Relaxed structures: MgInAlO4

In MgInAlO4, one Al atom in 4 was replaced by Si, Ti or Zn. All runs used one cell of 28 atoms, in which the atoms and the lattice relaxed.

Si substituting for Al in MgInAlO4 (R3m), 1 in 4, relaxed in PBEsol (VASP):
{"group": "R3m", "cell": {"a": 6.605, "c": 25.182}, "sites": [["Al", "9b", 0.1694, 0.3389, 0.5458], ["In", "3a", 0, 0, 0.9963], ["In", "9b", 0.1672, 0.3345, 0.3307], ["Mg", "3a", 0, 0, 0.7854], ["Mg", "9b", 0.1672, 0.3344, 0.1177], ["O", "3a", 0, 0, 0.1406], ["O", "3a", 0, 0, 0.2817], ["O", "3a", 0, 0, 0.707], ["O", "3a", 0, 0, 0.8765], ["O", "9b", 0.0037, 0.5018, 0.1396], ["O", "9b", 0.0053, 0.5026, 0.2845], ["O", "9b", 0.0243, 0.5121, 0.8763], ["O", "9b", 0.1668, 0.3337, 0.0391], ["Si", "3a", 0, 0, 0.2118]]}

Ti substituting for Al in MgInAlO4 (R3m), 1 in 4, spin-polarized, relaxed in PBEsol (VASP):
{"group": "R3m", "cell": {"a": 6.623, "c": 25.42}, "sites": [["Al", "9b", 0.0019, 0.501, 0.7877], ["In", "3a", 0, 0, 0.0037], ["In", "9b", 0.003, 0.5015, 0.002], ["Mg", "3a", 0, 0, 0.2143], ["Mg", "9b", 0.0026, 0.5013, 0.2167], ["O", "3a", 0, 0, 0.1234], ["O", "3a", 0, 0, 0.2928], ["O", "3a", 0, 0, 0.7119], ["O", "3a", 0, 0, 0.8655], ["O", "9b", 0.0038, 0.5019, 0.1234], ["O", "9b", 0.167, 0.334, 0.6279], ["O", "9b", 0.1673, 0.3346, 0.1945], ["O", "9b", 0.1675, 0.3351, 0.0482], ["Ti", "3a", 0, 0, 0.7874]]}

Zn substituting for Al in MgInAlO4 (R3m), 1 in 4, spin-polarized, relaxed in PBEsol (VASP):
{"group": "R3m", "cell": {"a": 6.628, "c": 25.082}, "sites": [["Al", "9b", 0.0004, 0.5002, 0.212], ["In", "3a", 0, 0, 0.9972], ["In", "9b", 0.1676, 0.3353, 0.3303], ["Mg", "3a", 0, 0, 0.7847], ["Mg", "9b", 0.1688, 0.3375, 0.1191], ["O", "3a", 0, 0, 0.1333], ["O", "3a", 0, 0, 0.2891], ["O", "3a", 0, 0, 0.7054], ["O", "3a", 0, 0, 0.8772], ["O", "9b", 0.167, 0.3339, 0.0393], ["O", "9b", 0.1678, 0.3356, 0.6199], ["O", "9b", 0.1685, 0.337, 0.4703], ["O", "9b", 0.1763, 0.3527, 0.2094], ["Zn", "3a", 0, 0, 0.2122]]}
